Relaxed structures: MgCd3Se4

In MgCd3Se4, every Cd atom was replaced by Zn or Hg. Each began in the structure of MgCd3Se4, and the atoms and the lattice relaxed within its symmetry.

MgCd3Se4 (C2/m), relaxed in optPBE-vdW (VASP):
{"group": "C2/m", "cell": {"a": 13.417, "b": 4.041, "c": 7.014, "beta": 99.84}, "sites": [["Cd", "2a", 0, 0, 0], ["Cd", "4i", 0.2459, 0.5, 0.2462], ["Mg", "2d", 0, 0.5, 0.5], ["Se", "4i", 0.1182, 0, 0.3668], ["Se", "4i", 0.1254, 0.5, 0.8535]]}

MgZn3Se4 (C2/m), unstable to distortion according to a learned potential, relaxed in PBEsol (VASP):
{"group": "C2/m", "cell": {"a": 12.526, "b": 3.78, "c": 6.545, "beta": 100.96}, "sites": [["Mg", "2d", 0, 0.5, 0.5], ["Se", "4i", 0.1248, 0.5, 0.9011], ["Se", "4i", 0.1298, 0, 0.3931], ["Zn", "2a", 0, 0, 0], ["Zn", "4i", 0.2489, 0.5, 0.2526]]}

MgZn3Se4 (C2/m), unstable to distortion according to a learned potential, relaxed in r2SCAN (VASP):
{"group": "C2/m", "cell": {"a": 12.639, "b": 3.808, "c": 6.584, "beta": 101.21}, "sites": [["Mg", "2d", 0, 0.5, 0.5], ["Se", "4i", 0.1241, 0.5, 0.9011], ["Se", "4i", 0.129, 0, 0.3968], ["Zn", "2a", 0, 0, 0], ["Zn", "4i", 0.247, 0.5, 0.2524]]}

MgZn3Se4 (C2/m), unstable to distortion according to a learned potential, relaxed in optPBE-vdW (VASP):
{"group": "C2/m", "cell": {"a": 12.937, "b": 3.879, "c": 6.749, "beta": 102.53}, "sites": [["Mg", "2d", 0, 0.5, 0.5], ["Se", "4i", 0.1222, 0.5, 0.9083], ["Se", "4i", 0.1278, 0, 0.4101], ["Zn", "2a", 0, 0, 0], ["Zn", "4i", 0.2424, 0.5, 0.254]]}

MgHg3Se4 (C2/m), unstable to distortion according to a learned potential, relaxed in PBEsol (VASP):
{"group": "C2/m", "cell": {"a": 13.495, "b": 4.03, "c": 6.964, "beta": 99.61}, "sites": [["Hg", "2a", 0, 0, 0], ["Hg", "4i", 0.2429, 0.5, 0.2395], ["Mg", "2d", 0, 0.5, 0.5], ["Se", "4i", 0.1077, 0, 0.3395], ["Se", "4i", 0.1344, 0.5, 0.8261]]}

MgHg3Se4 (C2/m), unstable to distortion according to a learned potential, relaxed in r2SCAN (VASP):
{"group": "C2/m", "cell": {"a": 13.837, "b": 4.077, "c": 7.071, "beta": 99.71}, "sites": [["Hg", "2a", 0, 0, 0], ["Hg", "4i", 0.239, 0.5, 0.2338], ["Mg", "2d", 0, 0.5, 0.5], ["Se", "4i", 0.1005, 0, 0.3324], ["Se", "4i", 0.1409, 0.5, 0.811]]}

MgHg3Se4 (C2/m), unstable to distortion according to a learned potential, relaxed in optPBE-vdW (VASP):
{"group": "C2/m", "cell": {"a": 13.974, "b": 4.14, "c": 7.18, "beta": 99.81}, "sites": [["Hg", "2a", 0, 0, 0], ["Hg", "4i", 0.2404, 0.5, 0.2382], ["Mg", "2d", 0, 0.5, 0.5], ["Se", "4i", 0.1005, 0, 0.3355], ["Se", "4i", 0.1389, 0.5, 0.8114]]}

MgZn3Se4 (C2/m), held on the lattice of MgCd3Se4, relaxed in HSE06 (VASP):
{"group": "C2/m", "cell": {"a": 13.219, "b": 3.985, "c": 6.902, "beta": 100.01}, "sites": [["Mg", "2d", 0, 0.5, 0.5], ["Se", "4i", 0.1021, 0, 0.3146], ["Se", "4i", 0.1503, 0.5, 0.8203], ["Zn", "2a", 0, 0, 0], ["Zn", "4i", 0.2276, 0.5, 0.1875]]}

MgZn3Se4 (C2/m), held on the lattice of MgCd3Se4, relaxed in PBEsol (VASP):
{"group": "C2/m", "cell": {"a": 13.124, "b": 3.954, "c": 6.857, "beta": 99.98}, "sites": [["Mg", "2d", 0, 0.5, 0.5], ["Se", "4i", 0.1063, 0, 0.3149], ["Se", "4i", 0.1472, 0.5, 0.8254], ["Zn", "2a", 0, 0, 0], ["Zn", "4i", 0.2289, 0.5, 0.1913]]}

MgZn3Se4 (C2/m), held on the lattice of MgCd3Se4, relaxed in r2SCAN (VASP):
{"group": "C2/m", "cell": {"a": 13.229, "b": 3.987, "c": 6.911, "beta": 99.99}, "sites": [["Mg", "2d", 0, 0.5, 0.5], ["Se", "4i", 0.1022, 0, 0.3133], ["Se", "4i", 0.1501, 0.5, 0.8211], ["Zn", "2a", 0, 0, 0], ["Zn", "4i", 0.2276, 0.5, 0.1861]]}

MgZn3Se4 (C2/m), held on the lattice of MgCd3Se4, relaxed in optPBE-vdW (VASP):
{"group": "C2/m", "cell": {"a": 13.417, "b": 4.041, "c": 7.014, "beta": 99.84}, "sites": [["Mg", "2d", 0, 0.5, 0.5], ["Se", "4i", 0.1001, 0, 0.3149], ["Se", "4i", 0.1507, 0.5, 0.8189], ["Zn", "2a", 0, 0, 0], ["Zn", "4i", 0.2291, 0.5, 0.1885]]}
